Relaxed structures: Sn2Si4C5Ge

Biaxial strain was applied to Sn2Si4C5Ge in the (10-10) plane. Positive strain is tensile. Indices refer to the conventional cell of the ordered crystal (P3m1). The atoms and the rest of the lattice relaxed, so that the only stress is the imposed one.

Sn2Si4C5Ge (P3m1), +1.2% biaxial strain in the (10-10) plane, relaxed in r2SCAN (VASP):
{"group": "Cm", "cell": {"a": 5.78, "b": 3.396, "c": 17.106, "beta": 90.07}, "sites": [["C", "2a", 0.0005, 0, 0.2024], ["C", "2a", 0.0008, 0, 0.5266], ["C", "2a", 0.165, 0.5, 0.3829], ["C", "2a", 0.1652, 0.5, 0.7067], ["C", "2a", 0.1658, 0.5, 0.0566], ["Ge", "2a", 0.0022, 0, 0.8833], ["Si", "2a", 0.1656, 0.5, 0.8161], ["Si", "2a", 0.1666, 0.5, 0.1691], ["Si", "2a", 0.1671, 0.5, 0.4924], ["Si", "2a", 0.4997, 0.5, 0.0235], ["Sn", "2a", 0.0007, 0, 0.3332], ["Sn", "2a", 0.0008, 0, 0.657]]}

Sn2Si4C5Ge (P3m1), +1.2% biaxial strain in the (10-10) plane, relaxed in PBEsol (GPAW):
{"group": "Cm", "cell": {"a": 5.739, "b": 3.385, "c": 17.129, "beta": 90.04}, "sites": [["C", "2a", 0.0004, 0, 0.5259], ["C", "2a", 0.0013, 0, 0.203], ["C", "2a", 0.1641, 0.5, 0.3824], ["C", "2a", 0.1642, 0.5, 0.705], ["C", "2a", 0.1661, 0.5, 0.0578], ["Ge", "2a", 0.0041, 0, 0.8853], ["Si", "2a", 0.0007, 0, 0.0264], ["Si", "2a", 0.1647, 0.5, 0.814], ["Si", "2a", 0.1661, 0.5, 0.492], ["Si", "2a", 0.167, 0.5, 0.1704], ["Sn", "2a", 0.0006, 0, 0.3328], ["Sn", "2a", 0.0007, 0, 0.6549]]}

Sn2Si4C5Ge (P3m1), +2.4% biaxial strain in the (10-10) plane, relaxed in r2SCAN (VASP):
{"group": "Cm", "cell": {"a": 5.749, "b": 3.436, "c": 17.309, "beta": 90.13}, "sites": [["C", "2a", 0.0013, 0, 0.5266], ["C", "2a", 0.0014, 0, 0.2026], ["C", "2a", 0.1634, 0.5, 0.7068], ["C", "2a", 0.1636, 0.5, 0.3832], ["C", "2a", 0.1654, 0.5, 0.0569], ["Ge", "2a", 0.0037, 0, 0.8829], ["Si", "2a", 0.164, 0.5, 0.8157], ["Si", "2a", 0.1671, 0.5, 0.1691], ["Si", "2a", 0.1674, 0.5, 0.4923], ["Si", "2a", 0.4998, 0.5, 0.0234], ["Sn", "2a", 0.0013, 0, 0.6569], ["Sn", "2a", 0.0016, 0, 0.3335]]}

Sn2Si4C5Ge (P3m1), +2.4% biaxial strain in the (10-10) plane, relaxed in PBEsol (GPAW):
{"group": "Cm", "cell": {"a": 5.702, "b": 3.425, "c": 17.332, "beta": 90.1}, "sites": [["C", "2a", 0.0009, 0, 0.5258], ["C", "2a", 0.0023, 0, 0.2034], ["C", "2a", 0.162, 0.5, 0.3827], ["C", "2a", 0.1622, 0.5, 0.705], ["C", "2a", 0.1656, 0.5, 0.0583], ["Ge", "2a", 0.007, 0, 0.8849], ["Si", "2a", 0.0014, 0, 0.0264], ["Si", "2a", 0.1635, 0.5, 0.8134], ["Si", "2a", 0.1658, 0.5, 0.4918], ["Si", "2a", 0.167, 0.5, 0.1705], ["Sn", "2a", 0.0011, 0, 0.3331], ["Sn", "2a", 0.0012, 0, 0.6547]]}

Sn2Si4C5Ge (P3m1), +3.6% biaxial strain in the (10-10) plane, relaxed in r2SCAN (VASP):
{"group": "Cm", "cell": {"a": 5.711, "b": 3.477, "c": 17.512, "beta": 90.17}, "sites": [["C", "2a", 0.0014, 0, 0.5265], ["C", "2a", 0.0027, 0, 0.2028], ["C", "2a", 0.161, 0.5, 0.7067], ["C", "2a", 0.1619, 0.5, 0.3835], ["C", "2a", 0.1656, 0.5, 0.0574], ["Ge", "2a", 0.0059, 0, 0.8827], ["Si", "2a", 0.0006, 0, 0.024], ["Si", "2a", 0.162, 0.5, 0.8149], ["Si", "2a", 0.1672, 0.5, 0.4919], ["Si", "2a", 0.1681, 0.5, 0.1693], ["Sn", "2a", 0.0013, 0, 0.6565], ["Sn", "2a", 0.0024, 0, 0.3338]]}

Sn2Si4C5Ge (P3m1), +3.6% biaxial strain in the (10-10) plane, relaxed in PBEsol (GPAW):
{"group": "Cm", "cell": {"a": 5.666, "b": 3.466, "c": 17.535, "beta": 90.15}, "sites": [["C", "2a", 0.0014, 0, 0.5256], ["C", "2a", 0.0033, 0, 0.2037], ["C", "2a", 0.1601, 0.5, 0.7048], ["C", "2a", 0.1604, 0.5, 0.383], ["C", "2a", 0.1652, 0.5, 0.0589], ["Ge", "2a", 0.009, 0, 0.8846], ["Si", "2a", 0.0021, 0, 0.0269], ["Si", "2a", 0.1618, 0.5, 0.8125], ["Si", "2a", 0.1657, 0.5, 0.4915], ["Si", "2a", 0.1673, 0.5, 0.1708], ["Sn", "2a", 0.0015, 0, 0.6543], ["Sn", "2a", 0.002, 0, 0.3334]]}

Sn2Si4C5Ge (P3m1), +3.6% biaxial strain in the (10-10) plane, other dimensions held, relaxed in r2SCAN (VASP):
{"group": "Cm", "cell": {"a": 5.812, "b": 3.477, "c": 17.512, "beta": 90.0}, "sites": [["C", "2a", 0.0007, 0, 0.5267], ["C", "2a", 0.0013, 0, 0.2029], ["C", "2a", 0.1631, 0.5, 0.7068], ["C", "2a", 0.1639, 0.5, 0.3833], ["C", "2a", 0.1663, 0.5, 0.0572], ["Ge", "2a", 0.0029, 0, 0.8818], ["Si", "2a", 0.0001, 0, 0.0233], ["Si", "2a", 0.1638, 0.5, 0.8155], ["Si", "2a", 0.1675, 0.5, 0.4921], ["Si", "2a", 0.1677, 0.5, 0.1691], ["Sn", "2a", 0.001, 0, 0.6572], ["Sn", "2a", 0.0019, 0, 0.3341]]}

Sn2Si4C5Ge (P3m1), +3.6% biaxial strain in the (10-10) plane, other dimensions held, relaxed in PBEsol (GPAW):
{"group": "Cm", "cell": {"a": 5.794, "b": 3.466, "c": 17.535, "beta": 90.0}, "sites": [["C", "2a", 0.0001, 0, 0.5258], ["C", "2a", 0.0022, 0, 0.2036], ["C", "2a", 0.1622, 0.5, 0.7047], ["C", "2a", 0.163, 0.5, 0.3828], ["C", "2a", 0.1668, 0.5, 0.0587], ["Ge", "2a", 0.0052, 0, 0.8835], ["Si", "2a", 0.0018, 0, 0.0264], ["Si", "2a", 0.1631, 0.5, 0.8132], ["Si", "2a", 0.166, 0.5, 0.4916], ["Si", "2a", 0.1679, 0.5, 0.1707], ["Sn", "2a", 0.0004, 0, 0.6551], ["Sn", "2a", 0.0013, 0, 0.3338]]}
